Tetragonal Y4Fe2TiO10 from first principles

The starting structure is that of Eu4Ti3O10 (I4/mmm), with the Ti on one of its sites replaced by Fe, and Eu replaced by Y.

Method
VASP relaxed the atoms and the lattice in PBE+U, with PBE PAW potentials (O, Ti_pv, Fe_pv, Y_sv), a 520 eV cutoff, Gaussian smearing of 0.05 eV, U = 5.3 eV on Fe d and 6×6×6 k-points along the computed cell's own vectors. r2SCAN was run once at that geometry, with no U, from the same starting spins. The spins are collinear and spin–orbit coupling is left out, so no moment has an orbital part. An atom's moment is the part within a sphere round it, so the atoms' moments needn't add up to the cell's. In a test, such moments on V to Ni lay typically 0.2 to 0.4 μB from measured ordered moments. In a test, a search of spin orders like the one below ended with antiparallel spins for three in four known antiferromagnets, and with parallel ones for seven in eight ferromagnets.

Computing times, on virtual CPUs of a shared Intel Xeon server
Method | k-points | Work | Runs | Total CPU time
PBE+U (VASP) | 6×6×6 | 1 cell of 17 atoms, relaxed | 10 | 13 h
r2SCAN (VASP) | 6×6×6 | 1 cell of 17 atoms, fixed geometry | 1 | 59 min
A total includes any relaxation, mostly from another method's geometry, and further runs for band edges, spin states, other properties or references, whose cells and meshes can differ.

A machine-learned potential finds that the relaxed structure, once disturbed, distorts and gains about 206 meV per atom or more. In a metal, r2SCAN tends to overstate moments. The PBE+U formation energy is against the pure elements, each relaxed by the same method but with no U on Fe. It includes the fitted corrections of Wang et al. (2021) that the Materials Project uses: −0.687 eV for each O and −2.256 eV for each Fe. In a test on known compounds, such values lay typically 0.05 eV per atom from measured enthalpies, and over 0.18 in one case of ten. It doesn't show whether the crystal is stable against other compounds.

Structure
The crystal is tetragonal (I4/mmm). Its 17-atom cell in extended XYZ format, in Å:
17
Lattice="0 -3.8887 0 -3.8887 0 0 1.9444 -1.9444 -13.6647" pbc="T T T"
O -1.944 -1.944 -7.6
O 0 -3.889 -6.064
O -1.944 -3.889 -9.714
O 0 -1.944 -3.95
O 0 -1.944 -9.714
O -1.944 -3.889 -3.95
O -1.944 -1.944 -11.736
O 0 -3.889 -1.929
O 0 -1.944 0
O -1.944 0 0
Ti 0 0 0
Fe -1.944 -1.944 -9.738
Fe 0 -3.889 -3.927
Y -1.944 -1.944 -5.469
Y 0 -3.889 -8.196
Y -1.944 -1.944 -1.905
Y 0 -3.889 -11.76

Spin moments in μB, in the same order of atoms:
PBE+U: 0.05 −0.05 0.13 −0.13 0.13 −0.13 0.06 −0.06 0.00 0.00 0.00 4.08 −4.08 0.03 −0.03 0.01 −0.01
r2SCAN: −0.06 0.06 −0.13 0.13 −0.13 0.13 −0.07 0.07 0.00 0.00 0.00 −3.70 3.70 −0.04 0.04 −0.02 0.02

Results
Property | Method and value
Net spin moment of the 17-atom cell | PBE+U gives 0.00 μB, r2SCAN gives 0.01 μB
Formation energy | PBE+U gives −2.937 eV/atom
Volume | PBE+U gives 12.16 Å³ per atom

In PBE+U the state given has antiparallel spins that cancel, and no gap or one of under 0.1 eV. Its spins started with sizes of 5 μB on Fe. The crystal was first relaxed from a start with parallel spins, and one other pattern of signs was then tried at that geometry. That lay 3 meV per atom of Fe below the first state, so it was relaxed in its turn and is the one given. The first had parallel spins, with a net moment of 8.61 μB for this cell. So small a difference leaves the true order open. The relaxation kept the symmetry of the atoms and their starting spins. Any distortions of under 0.02 Å were then averaged out.